Relaxed structures: Sc3In3Ga2N8

One point defect at a time was put into Sc3In3Ga2N8: Ga vacancy (5-fold site); In vacancy (site 2 of 3); Ga-on-In antisite (site 3 of 3). The perfect cell has 48 atoms. Its lattice was held, and the atoms relaxed.

Sc3In3Ga2N8 (Cm), relaxed in r2SCAN:
{"group": "Cm", "cell": {"a": 9.963, "b": 4.541, "c": 9.152, "beta": 117.26}, "sites": [["Ga", "2a", 0.0015, 0, 0.524], ["Ga", "2a", 0.4998, 0.5, 0.0026], ["In", "2a", 0.0001, 0.5, 0.251], ["In", "2a", 0.2501, 0, 0.3753], ["In", "2a", 0.2505, 0, 0.8771], ["N", "2a", 0.0031, 0.5, 0.5054], ["N", "2a", 0.0048, 0.5, 0.9959], ["N", "2a", 0.2353, 0, 0.6171], ["N", "2a", 0.2385, 0, 0.1165], ["N", "2a", 0.2539, 0.5, 0.8738], ["N", "2a", 0.2713, 0.5, 0.3828], ["N", "2a", 0.4927, 0.5, 0.7455], ["N", "2a", 0.4986, 0.5, 0.2263], ["Sc", "2a", 0.0007, 0.5, 0.755], ["Sc", "2a", 0.2461, 0.5, 0.6248], ["Sc", "2a", 0.2527, 0.5, 0.1269]]}

Sc3In3Ga2N8 (Cm), relaxed in PBEsol:
{"group": "Cm", "cell": {"a": 9.935, "b": 4.53, "c": 9.103, "beta": 117.19}, "sites": [["Ga", "2a", 0.0021, 0, 0.5226], ["Ga", "2a", 0.4991, 0.5, 0.0003], ["In", "2a", 0.0001, 0.5, 0.2509], ["In", "2a", 0.2502, 0, 0.3752], ["In", "2a", 0.2503, 0, 0.8769], ["N", "2a", 0.0038, 0.5, 0.5066], ["N", "2a", 0.0053, 0.5, 0.9962], ["N", "2a", 0.236, 0, 0.6176], ["N", "2a", 0.2384, 0, 0.1166], ["N", "2a", 0.2527, 0.5, 0.8734], ["N", "2a", 0.272, 0.5, 0.3832], ["N", "2a", 0.4918, 0.5, 0.7467], ["N", "2a", 0.4983, 0.5, 0.2271], ["Sc", "2a", 0.0008, 0.5, 0.7547], ["Sc", "2a", 0.2465, 0.5, 0.6247], ["Sc", "2a", 0.2526, 0.5, 0.127]]}

Sc3In3Ga2N8 (Cm), relaxed in r2SCAN+rVV10:
{"group": "Cm", "cell": {"a": 9.942, "b": 4.53, "c": 9.119, "beta": 117.22}, "sites": [["Ga", "2a", 0.0017, 0, 0.5223], ["Ga", "2a", 0.4994, 0.5, 0.0022], ["In", "2a", 0.0002, 0.5, 0.2509], ["In", "2a", 0.2502, 0, 0.3752], ["In", "2a", 0.2503, 0, 0.8768], ["N", "2a", 0.0034, 0.5, 0.5055], ["N", "2a", 0.0046, 0.5, 0.9962], ["N", "2a", 0.2359, 0, 0.6174], ["N", "2a", 0.2381, 0, 0.1166], ["N", "2a", 0.2543, 0.5, 0.8743], ["N", "2a", 0.271, 0.5, 0.3828], ["N", "2a", 0.4929, 0.5, 0.7456], ["N", "2a", 0.4985, 0.5, 0.2281], ["Sc", "2a", 0.0006, 0.5, 0.7545], ["Sc", "2a", 0.2466, 0.5, 0.6246], ["Sc", "2a", 0.2525, 0.5, 0.1269]]}

A neutral Ga vacancy (5-fold site) in Sc3In3Ga2N8 (Cm), 48-atom cell, spin-polarized, relaxed in r2SCAN:
47
Lattice="4.9814 -6.8115 -0.05 -4.9814 -6.8115 0.05 4.1103 0 -8.1767" pbc="T T T"
N 4.051 -11.235 -8.15
N 4.051 -2.388 -8.15
Ga -0.855 -6.811 -8.078
N 4.07 -6.811 -8.128
N 6.054 -9.064 -7.163
N 6.054 -4.559 -7.163
In 1.101 -9.087 -7.143
N 1.097 -6.811 -7.134
In 6.12 -6.811 -7.086
In 1.101 -4.536 -7.143
N -1.706 -6.811 -6.293
Sc 3.068 -6.811 -6.179
Sc 3.098 -11.373 -6.124
N 3.12 -9.083 -6.12
N 3.12 -4.54 -6.12
Sc 3.098 -2.25 -6.124
N 4.956 -6.811 -5.169
N 0.129 -9.052 -5.056
Sc 5.092 -9.02 -5.124
N 0.129 -4.571 -5.056
Sc 5.092 -4.603 -5.124
Sc 0.068 -6.811 -5.042
Ga 2.124 -9.097 -4.286
Ga 2.124 -4.526 -4.286
N 2.032 -11.105 -4.137
N 2.058 -6.811 -4.131
N 2.032 -2.518 -4.137
In -0.982 -9.052 -3.067
N 3.906 -9.061 -3.14
In 4.071 -6.811 -3.111
In -0.982 -4.571 -3.067
N 3.906 -4.562 -3.14
N -0.894 -6.811 -2.995
In 1.033 -11.363 -2.085
In 1.033 -2.26 -2.085
In 1.062 -6.811 -2.011
N 0.944 -9.087 -1.852
N 0.944 -4.536 -1.852
N -4.084 -6.811 -1.677
Sc 2.993 -9.084 -1.055
Sc 2.993 -4.539 -1.055
N -1.921 -9.077 -0.953
Sc -1.972 -6.811 -1.026
N 3.049 -6.811 -1.005
N -1.921 -4.546 -0.953
Ga 0.017 -9.114 -0.009
Ga 0.017 -4.509 -0.009

A neutral Ga vacancy (5-fold site) in Sc3In3Ga2N8 (Cm), 48-atom cell, spin-polarized, relaxed in PBEsol (doubtful):
47
Lattice="4.9672 -6.7953 -0.0435 -4.9672 -6.7953 0.0435 4.0884 0 -8.133" pbc="T T T"
N 4.023 -11.216 -8.108
N 4.05 -6.795 -8.082
N 4.023 -2.374 -8.108
Ga -0.853 -6.795 -8.031
In 1.091 -9.062 -7.106
N 6.035 -9.046 -7.124
N 1.095 -6.795 -7.095
In 1.091 -4.528 -7.106
N 6.035 -4.545 -7.124
In 6.1 -6.795 -7.036
N -1.707 -6.795 -6.249
Sc 3.081 -11.343 -6.089
N 3.116 -9.062 -6.093
Sc 3.049 -6.795 -6.148
N 3.116 -4.529 -6.093
Sc 3.081 -2.247 -6.089
Sc 5.064 -8.988 -5.094
N 4.935 -6.795 -5.138
Sc 5.064 -4.603 -5.094
N 0.115 -9.029 -5.038
Sc 0.057 -6.795 -5.011
N 0.115 -4.562 -5.038
Ga 2.096 -9.064 -4.243
Ga 2.096 -4.527 -4.243
N 2.015 -11.08 -4.129
N 2.052 -6.795 -4.12
N 2.015 -2.511 -4.129
In -0.988 -9.027 -3.056
N 3.883 -9.039 -3.123
In 4.058 -6.795 -3.09
In -0.988 -4.564 -3.056
N 3.883 -4.552 -3.123
N -0.895 -6.795 -2.983
In 1.026 -11.338 -2.074
In 1.026 -2.252 -2.074
In 1.053 -6.795 -2.004
N 0.949 -9.077 -1.861
N 0.949 -4.513 -1.861
N -4.069 -6.795 -1.675
Sc 2.979 -9.058 -1.045
Sc -1.956 -6.795 -1.031
N 3.035 -6.795 -0.992
Sc 2.979 -4.532 -1.045
N -1.906 -9.054 -0.948
N -1.906 -4.536 -0.948
Ga 0.016 -9.081 0
Ga 0.016 -4.509 0

A neutral Ga vacancy (5-fold site) in Sc3In3Ga2N8 (Cm), 48-atom cell, spin-polarized, relaxed in r2SCAN+rVV10:
47
Lattice="4.9707 -6.7944 -0.0463 -4.9707 -6.7944 0.0463 4.0957 0 -8.1479" pbc="T T T"
N 4.039 -11.214 -8.125
Ga -0.857 -6.794 -8.052
N 4.059 -6.794 -8.102
N 4.039 -2.375 -8.125
In 1.093 -9.063 -7.118
N 6.035 -9.043 -7.14
N 1.088 -6.794 -7.111
In 6.103 -6.794 -7.057
In 1.093 -4.525 -7.118
N 6.035 -4.546 -7.14
N -1.711 -6.794 -6.266
Sc 3.056 -6.794 -6.158
Sc 3.085 -11.345 -6.099
N 3.111 -9.06 -6.102
N 3.111 -4.529 -6.102
Sc 3.085 -2.244 -6.099
Sc 5.075 -8.997 -5.103
N 4.944 -6.794 -5.148
Sc 5.075 -4.592 -5.103
N 0.125 -9.031 -5.04
Sc 0.06 -6.794 -5.027
N 0.125 -4.558 -5.04
Ga 2.11 -9.07 -4.259
Ga 2.11 -4.519 -4.259
N 2.024 -11.08 -4.124
N 2.051 -6.794 -4.117
N 2.024 -2.509 -4.124
In -0.984 -9.03 -3.058
N 3.894 -9.038 -3.128
In 4.063 -6.794 -3.098
In -0.984 -4.559 -3.058
N 3.894 -4.551 -3.128
N -0.898 -6.794 -2.989
In 1.029 -11.337 -2.078
In 1.029 -2.252 -2.078
In 1.058 -6.794 -2.006
N 0.945 -9.065 -1.856
N 0.945 -4.523 -1.856
N -4.071 -6.794 -1.681
N -1.913 -9.055 -0.95
Sc 2.986 -9.06 -1.049
Sc -1.969 -6.794 -1.027
N 3.045 -6.794 -0.998
N -1.913 -4.534 -0.95
Sc 2.986 -4.529 -1.049
Ga 0.016 -9.087 -0.005
Ga 0.016 -4.502 -0.005

A neutral In vacancy (site 2 of 3) in Sc3In3Ga2N8 (Cm), 48-atom cell, spin-polarized, relaxed in r2SCAN:
47
Lattice="4.9814 -6.8115 -0.05 -4.9814 -6.8115 0.05 4.1103 0 -8.1767" pbc="T T T"
N 4.081 -6.811 -8.166
Ga 8.964 -6.811 -8.19
N 4.04 -11.261 -8.128
N 4.04 -2.362 -8.128
N 6.02 -9.107 -7.188
N 1.083 -6.811 -7.153
In 6.057 -6.811 -7.201
N 6.02 -4.516 -7.188
In 1.119 -9.067 -7.133
In 1.119 -4.556 -7.133
Sc 3.066 -11.299 -6.168
N -1.812 -6.811 -6.154
Sc 3.066 -2.324 -6.168
Sc 3.164 -6.811 -6.132
N 3.079 -9.09 -5.994
N 3.079 -4.533 -5.994
N 5.094 -6.811 -5.25
Sc 5.056 -9.044 -5.079
Sc 0.061 -6.811 -5.099
Sc 5.056 -4.579 -5.079
N 0.198 -9.081 -5.025
N 0.198 -4.542 -5.025
Ga 7.05 -6.811 -4.397
Ga 2.201 -8.783 -4.188
N 1.994 -6.811 -4.2
Ga 2.201 -4.84 -4.188
N 2.009 -11.668 -4.114
N 2.009 -1.955 -4.114
N 3.867 -9.184 -3.137
In -0.971 -9.062 -3.067
N -0.993 -6.811 -3.072
In -0.971 -4.561 -3.067
N 3.867 -4.439 -3.137
In 0.956 -11.47 -2.088
In 1.119 -6.811 -2.091
In 0.956 -2.153 -2.088
N 0.999 -9.123 -1.947
N 0.999 -4.5 -1.947
N -3.994 -6.811 -1.512
Sc 3 -9.084 -1.126
Sc 3 -4.539 -1.126
Sc -1.869 -6.811 -0.99
N -1.865 -9.069 -0.915
N 3.033 -6.811 -0.9
N -1.865 -4.554 -0.915
Ga 0.072 -9.154 -0.109
Ga 0.072 -4.469 -0.109

A neutral In vacancy (site 2 of 3) in Sc3In3Ga2N8 (Cm), 48-atom cell, spin-polarized, relaxed in PBEsol (doubtful):
47
Lattice="4.9672 -6.7953 -0.0435 -4.9672 -6.7953 0.0435 4.0884 0 -8.133" pbc="T T T"
N 4.009 -11.256 -8.093
N 4.06 -6.795 -8.124
N 4.009 -2.335 -8.093
N 6.007 -9.097 -7.14
In 1.102 -9.041 -7.098
N 1.141 -6.795 -7.053
In 6.04 -6.795 -7.148
In 1.102 -4.549 -7.098
N 6.007 -4.494 -7.14
Sc 3.041 -11.28 -6.143
N -1.788 -6.795 -6.137
Sc 3.147 -6.795 -6.096
Sc 3.041 -2.311 -6.143
N 3.095 -9.073 -5.991
N 3.095 -4.517 -5.991
N 5.082 -6.795 -5.2
Sc 5.036 -9.026 -5.051
Sc 0.071 -6.795 -5.092
Sc 5.036 -4.565 -5.051
N 0.212 -9.059 -4.994
N 0.212 -4.531 -4.994
Ga 7.045 -6.795 -4.331
Ga 2.173 -8.784 -4.169
N 1.992 -6.795 -4.167
Ga 2.173 -4.806 -4.169
N 2.008 -11.614 -4.117
N 2.008 -1.976 -4.117
N 3.842 -9.164 -3.127
N -1.035 -6.795 -3.067
N 3.842 -4.426 -3.127
In -0.973 -9.041 -3.047
In -0.973 -4.55 -3.047
In 0.938 -11.459 -2.085
In 1.103 -6.795 -2.075
In 0.938 -2.131 -2.085
N 0.985 -9.109 -1.933
N 0.985 -4.481 -1.933
N -3.964 -6.795 -1.546
Sc 2.976 -9.058 -1.117
Sc 2.976 -4.532 -1.117
Sc -1.911 -6.795 -0.962
N -1.865 -9.048 -0.909
N 3.002 -6.795 -0.896
N -1.865 -4.543 -0.909
Ga 0.057 -9.127 -0.073
Ga 4.83 -6.795 -0.055
Ga 0.057 -4.464 -0.073

A neutral In vacancy (site 2 of 3) in Sc3In3Ga2N8 (Cm), 48-atom cell, spin-polarized, relaxed in r2SCAN+rVV10:
47
Lattice="4.9707 -6.7944 -0.0463 -4.9707 -6.7944 0.0463 4.0957 0 -8.1479" pbc="T T T"
Ga 8.947 -6.794 -8.161
N 4.03 -11.236 -8.103
N 4.069 -6.794 -8.14
N 4.03 -2.353 -8.103
N 6.001 -9.081 -7.168
In 6.042 -6.794 -7.169
N 6.001 -4.507 -7.168
In 1.112 -9.046 -7.109
N 1.075 -6.794 -7.128
In 1.112 -4.543 -7.109
Sc 3.056 -11.272 -6.141
N -1.814 -6.794 -6.136
Sc 3.148 -6.794 -6.1
Sc 3.056 -2.317 -6.141
N 3.069 -9.066 -5.978
N 3.069 -4.522 -5.978
N 5.08 -6.794 -5.218
Sc 5.037 -9.02 -5.055
Sc 0.055 -6.794 -5.084
Sc 5.037 -4.569 -5.055
N 0.189 -9.059 -5.012
N 0.189 -4.53 -5.012
Ga 7.036 -6.794 -4.365
Ga 2.182 -8.772 -4.16
N 1.985 -6.794 -4.182
Ga 2.182 -4.816 -4.16
N 2.005 -11.624 -4.105
N 2.005 -1.965 -4.105
N 3.861 -9.155 -3.126
In -0.972 -9.04 -3.056
N -1.008 -6.794 -3.068
In -0.972 -4.548 -3.056
N 3.861 -4.433 -3.126
In 0.954 -11.437 -2.082
In 1.115 -6.794 -2.082
In 0.954 -2.152 -2.082
N 1.002 -9.097 -1.955
N 1.002 -4.492 -1.955
N -3.986 -6.794 -1.53
Sc 2.997 -9.057 -1.118
Sc 2.997 -4.532 -1.118
Sc -1.871 -6.794 -0.986
N -1.859 -9.046 -0.915
N 3.033 -6.794 -0.9
N -1.859 -4.543 -0.915
Ga 0.07 -9.127 -0.101
Ga 0.07 -4.462 -0.101

A neutral Ga-on-In antisite (site 3 of 3) in Sc3In3Ga2N8 (Cm), 48-atom cell, relaxed in r2SCAN:
48
Lattice="4.9814 -6.8115 -0.05 -4.9814 -6.8115 0.05 4.1103 0 -8.1767" pbc="T T T"
Ga 9.065 -6.811 -8.22
N 4.052 -11.334 -8.139
N 4.136 -6.811 -8.112
N 4.052 -2.289 -8.139
N 6.043 -8.992 -7.174
Ga 6.107 -6.811 -7.23
N 6.043 -4.631 -7.174
In 1.11 -9.091 -7.145
N 1.08 -6.811 -7.108
In 1.11 -4.532 -7.145
Sc 3.091 -11.356 -6.185
Sc 3.122 -6.811 -6.175
N 8.059 -6.811 -6.205
Sc 3.091 -2.267 -6.185
N 3.129 -9.084 -6.093
N 3.129 -4.539 -6.093
Sc 5.103 -9.065 -5.157
Sc 5.103 -4.558 -5.157
Sc 0.126 -6.811 -5.094
N 5.204 -6.811 -5.136
N 0.182 -9.083 -5.035
N 0.182 -4.54 -5.035
Ga 7.121 -6.811 -4.394
Ga 2.135 -9.094 -4.278
Ga 2.135 -4.529 -4.278
N 2.045 -11.327 -4.133
N 2.043 -6.811 -4.124
N 2.045 -2.296 -4.133
N 3.855 -9.059 -3.142
N -1.159 -6.811 -3.118
In 4.038 -6.811 -3.102
N 3.855 -4.564 -3.142
In -0.952 -9.085 -3.045
In -0.952 -4.538 -3.045
In 1.025 -11.353 -2.048
In 1.047 -6.811 -2.036
In 1.025 -2.27 -2.048
N 0.947 -9.08 -1.862
N 0.947 -4.543 -1.862
N -4.066 -6.811 -1.762
Sc 2.983 -9.069 -1.043
Sc -2.009 -6.811 -1.008
Sc 2.983 -4.554 -1.043
N -1.895 -9.075 -0.919
N 3.029 -6.811 -0.868
N -1.895 -4.547 -0.919
Ga 0.037 -9.042 -0.015
Ga 0.037 -4.581 -0.015

A neutral Ga-on-In antisite (site 3 of 3) in Sc3In3Ga2N8 (Cm), 48-atom cell, relaxed in PBEsol:
48
Lattice="4.9672 -6.7953 -0.0435 -4.9672 -6.7953 0.0435 4.0884 0 -8.133" pbc="T T T"
Ga 9.028 -6.795 -8.154
N 4.027 -11.299 -8.099
N 4.106 -6.795 -8.072
N 4.027 -2.291 -8.099
Ga 6.076 -6.795 -7.18
In 1.1 -9.071 -7.108
N 6.027 -8.968 -7.13
N 1.077 -6.795 -7.071
N 6.027 -4.623 -7.13
In 1.1 -4.519 -7.108
N 8.045 -6.795 -6.171
Sc 3.072 -11.327 -6.148
N 3.124 -9.063 -6.066
Sc 3.101 -6.795 -6.139
N 3.124 -4.527 -6.066
Sc 3.072 -2.263 -6.148
Sc 5.077 -9.044 -5.125
Sc 0.112 -6.795 -5.072
N 5.176 -6.795 -5.12
Sc 5.077 -4.547 -5.125
N 0.169 -9.062 -5.014
N 0.169 -4.528 -5.014
Ga 7.087 -6.795 -4.358
Ga 2.11 -9.065 -4.241
Ga 2.11 -4.526 -4.241
N 2.032 -11.307 -4.12
N 2.03 -6.795 -4.113
N 2.032 -2.283 -4.12
N 3.837 -9.036 -3.127
N -1.163 -6.795 -3.106
In 4.023 -6.795 -3.08
N 3.837 -4.555 -3.127
In -0.954 -9.064 -3.031
In -0.954 -4.527 -3.031
In 1.022 -11.328 -2.038
In 1.041 -6.795 -2.024
In 1.022 -2.262 -2.038
N 0.951 -9.06 -1.864
N 0.951 -4.531 -1.864
N -4.051 -6.795 -1.759
Sc 2.974 -9.046 -1.036
Sc -1.998 -6.795 -1.005
Sc 2.974 -4.544 -1.036
N -1.887 -9.055 -0.918
N 3.021 -6.795 -0.86
N -1.887 -4.535 -0.918
Ga 0.035 -9.027 0
Ga 0.035 -4.563 0

A neutral Ga-on-In antisite (site 3 of 3) in Sc3In3Ga2N8 (Cm), 48-atom cell, relaxed in r2SCAN+rVV10:
48
Lattice="4.9707 -6.7944 -0.0463 -4.9707 -6.7944 0.0463 4.0957 0 -8.1479" pbc="T T T"
Ga 9.045 -6.794 -8.183
N 4.042 -11.299 -8.113
N 4.123 -6.794 -8.086
N 4.042 -2.289 -8.113
N 6.024 -8.968 -7.151
Ga 6.087 -6.794 -7.199
N 6.024 -4.62 -7.151
In 1.104 -9.069 -7.119
N 1.068 -6.794 -7.09
In 1.104 -4.52 -7.119
Sc 3.077 -11.327 -6.158
N 8.037 -6.794 -6.181
Sc 3.077 -2.262 -6.158
N 3.115 -9.062 -6.069
Sc 3.11 -6.794 -6.15
N 3.115 -4.527 -6.069
Sc 5.082 -9.042 -5.134
Sc 0.114 -6.794 -5.077
N 5.182 -6.794 -5.122
Sc 5.082 -4.547 -5.134
N 0.174 -9.061 -5.02
N 0.174 -4.528 -5.02
Ga 7.096 -6.794 -4.365
Ga 2.118 -9.064 -4.247
Ga 2.118 -4.525 -4.247
N 2.035 -11.308 -4.119
N 2.034 -6.794 -4.111
N 2.035 -2.281 -4.119
N 3.848 -9.037 -3.131
N -1.151 -6.794 -3.108
In 4.027 -6.794 -3.086
N 3.848 -4.552 -3.131
In -0.953 -9.063 -3.035
In -0.953 -4.526 -3.035
In 1.023 -11.326 -2.041
In 1.041 -6.794 -2.029
In 1.023 -2.262 -2.041
N 0.954 -9.058 -1.873
N 0.954 -4.531 -1.873
N -4.051 -6.794 -1.768
Sc 2.977 -9.046 -1.038
Sc -2 -6.794 -1.005
Sc 2.977 -4.543 -1.038
N -1.885 -9.053 -0.919
N 3.028 -6.794 -0.867
N -1.885 -4.536 -0.919
Ga 0.038 -9.026 -0.014
Ga 0.038 -4.563 -0.014
